Relaxed structures from a DFT study of interstitial Pd in Si2ON2 (Cmc21)

They can include metastable forms and reference structures, such as a clean host or a free molecule. Learned potentials proposed many of the starting structures, and made any amorphous part.

A periodic cell (N32O16PdSi32, charge +1, atomic moments summing to 1 μB), relaxed in r2SCAN:
81
Lattice="8.8846 -5.5009 0 -8.8846 -5.5009 0 0 -5.5009 -9.712" pbc="T T T"
Si -1.573 -10.238 -9.711
Si -7.36 -10.148 -9.711
O -0.051 -15.308 -9.453
O 4.489 -12.68 -9.468
O -4.45 -12.55 -9.456
O -0.001 -9.895 -9.427
Pd 4.181 -10.428 -9.276
N 2.463 -14.416 -8.95
N -1.924 -11.754 -8.96
N -6.981 -11.659 -8.953
N 6.955 -11.732 -8.956
N 2.087 -11.617 -8.951
N 6.234 -9.026 -8.965
N -2.482 -8.997 -8.949
N 2.525 -8.897 -8.943
Si -1.532 -11.857 -7.287
Si 1.629 -11.799 -7.27
Si -6.015 -9.067 -7.277
Si -2.87 -9.125 -7.276
Si -1.587 -6.362 -7.27
Si 1.544 -6.289 -7.27
Si 6.005 -9.091 -7.232
Si 2.854 -9.022 -7.222
O 0.058 -12.152 -7.12
O -4.45 -9.438 -7.061
O -0.015 -6.653 -7.02
O 4.426 -9.285 -6.875
N -2.423 -13.101 -6.517
N 2.548 -13.04 -6.529
N -1.932 -10.358 -6.527
N 6.91 -10.357 -6.521
N -6.971 -10.28 -6.527
N 1.937 -10.284 -6.517
N -2.509 -7.608 -6.529
N 2.47 -7.517 -6.513
Si -1.57 -10.201 -4.852
Si -2.869 -7.452 -4.852
Si 6.028 -7.444 -4.854
Si 1.555 -4.646 -4.851
Si 1.567 -10.147 -4.839
Si -6.002 -7.397 -4.847
Si 2.877 -7.386 -4.846
Si -1.584 -4.703 -4.846
O -0.007 -9.844 -4.598
O -4.43 -7.1 -4.583
O 4.459 -7.083 -4.633
O -0.02 -4.348 -4.604
N -1.925 -11.714 -4.098
N 1.957 -11.656 -4.096
N -2.512 -8.968 -4.104
N 6.363 -8.967 -4.101
N -6.409 -8.9 -4.104
N 2.494 -8.901 -4.099
N -1.929 -6.221 -4.099
N 1.955 -6.148 -4.09
Si -2.883 -9.112 -2.438
Si 2.867 -9.07 -2.433
Si -1.57 -6.371 -2.427
Si 7.319 -6.361 -2.43
Si -7.315 -6.304 -2.428
Si 1.564 -6.314 -2.431
Si -2.874 -3.622 -2.43
Si 2.849 -3.55 -2.44
O 0.008 -12.153 -2.166
O -4.467 -9.419 -2.195
O 4.432 -9.412 -2.163
O 0.006 -6.681 -2.164
N -1.978 -10.362 -1.669
N 1.917 -10.29 -1.667
N -2.5 -7.613 -1.667
N 6.42 -7.621 -1.675
N -6.382 -7.542 -1.669
N 2.514 -7.547 -1.679
N -1.95 -4.865 -1.667
N 1.897 -4.78 -1.689
Si 2.883 -7.456 -0.021
Si -2.897 -7.447 -0.005
Si 7.284 -4.713 -0.004
Si 1.558 -4.641 -0.02
Si -2.8 -2.003 -0.007
Si 2.865 -1.854 -0.006

A periodic cell (N32O16PdSi32, charge -1, atomic moments summing to 0.7 μB), relaxed in r2SCAN:
81
Lattice="8.8846 -5.5009 0 -8.8846 -5.5009 0 0 -5.5009 -9.712" pbc="T T T"
O 0.006 -15.361 -9.51
O -4.472 -12.623 -9.51
O 4.414 -12.589 -9.529
O -0.065 -9.863 -9.509
N -2.432 -14.409 -8.958
N 2.494 -14.446 -8.981
N -6.949 -11.689 -8.978
N -1.994 -11.69 -8.978
N 1.867 -11.707 -8.993
N 6.961 -11.709 -8.993
N -2.553 -8.946 -8.98
N 2.371 -8.906 -8.96
Pd 4.414 -10.266 -8.758
Si -1.624 -11.877 -7.305
Si 1.533 -11.824 -7.299
Si -6.048 -9.094 -7.3
Si -2.896 -9.096 -7.299
Si 1.566 -6.376 -7.305
Si -1.59 -6.324 -7.298
Si 3.051 -9.18 -7.223
Si 5.776 -9.182 -7.221
O -0.04 -12.17 -7.065
O -0.018 -6.672 -7.063
O -4.472 -9.404 -7.046
N -2.565 -13.097 -6.569
N 2.454 -13.085 -6.556
N -6.966 -10.343 -6.558
N -1.979 -10.345 -6.556
N -2.512 -7.586 -6.557
N 2.51 -7.593 -6.569
N 1.901 -10.33 -6.541
N 6.927 -10.332 -6.54
O 4.413 -9.246 -6.175
Si -1.608 -10.201 -4.884
Si 1.539 -10.182 -4.882
Si 5.954 -7.452 -4.898
Si -6.048 -7.433 -4.885
Si -2.894 -7.434 -4.886
Si 2.873 -7.45 -4.897
Si -1.597 -4.682 -4.881
Si 1.549 -4.699 -4.885
O -0.039 -9.877 -4.623
O -4.471 -7.129 -4.646
O -0.019 -4.377 -4.622
O 4.414 -7.053 -4.534
N -1.978 -11.708 -4.133
N 1.924 -11.692 -4.12
N -6.421 -8.946 -4.13
N -2.523 -8.947 -4.128
N 2.427 -8.929 -4.108
N 6.398 -8.931 -4.107
N -1.982 -6.193 -4.12
N 1.92 -6.206 -4.133
Si -2.894 -9.095 -2.454
Si 2.835 -9.083 -2.46
Si -7.328 -6.34 -2.452
Si -1.615 -6.342 -2.452
Si 1.538 -6.339 -2.465
Si 7.289 -6.34 -2.465
Si -2.893 -3.584 -2.459
Si 2.834 -3.593 -2.455
O -0.02 -12.156 -2.212
O -4.472 -9.43 -2.229
O 4.412 -9.385 -2.218
O -0.038 -6.656 -2.212
N -1.966 -10.334 -1.696
N 1.941 -10.338 -1.693
N -6.409 -7.583 -1.702
N -2.534 -7.584 -1.702
N 2.451 -7.581 -1.693
N 6.377 -7.583 -1.694
N -1.999 -4.839 -1.692
N 1.905 -4.831 -1.697
Si -2.891 -7.452 -0.016
Si 2.816 -7.433 -0.027
Si -7.311 -4.691 -0.022
Si -1.632 -4.693 -0.021
Si 1.513 -4.665 -0.018
Si 7.313 -4.666 -0.017
Si -2.874 -1.933 -0.028
Si 2.831 -1.949 -0.016
